Relaxed structures: InGaSb2

Superlattices of InGaSb2 and AlGaSb2 were built with (001) interfaces. Each has n planes of In and then n of Al, and n was varied. Each stands free: its atoms and lattice relaxed, so the two kinds of layer share one in-plane lattice. The two pure crystals are given unstrained, in the same structure.

AlInGa2Sb4 (P-4m2), 2 + 2 superlattice, relaxed in PBE (VASP):
{"group": "P-4m2", "cell": {"a": 4.474, "c": 25.319}, "sites": [["Al", "2e", 0, 0, 0.121], ["Ga", "1b", 0.5, 0.5, 0], ["Ga", "1c", 0.5, 0.5, 0.5], ["Ga", "2f", 0.5, 0.5, 0.2422], ["In", "2e", 0, 0, 0.371], ["Sb", "2g", 0, 0.5, 0.0605], ["Sb", "2g", 0, 0.5, 0.3022], ["Sb", "2g", 0, 0.5, 0.5601], ["Sb", "2g", 0, 0.5, 0.8185]]}
